Relaxed structures: HfO2

In HfO2, every Hf atom was replaced by Si, Ti, Sn or W. Each began in the structure of HfO2, and the atoms and the lattice relaxed within its symmetry.

WO2 (P42/mnm), held on the lattice of HfO2, relaxed in PBEsol (VASP):
{"group": "P4_2/mnm", "cell": {"a": 4.811, "c": 3.198}, "sites": [["O", "4f", 0.2032, 0.7968, 0.5], ["W", "2a", 0, 0, 0]]}
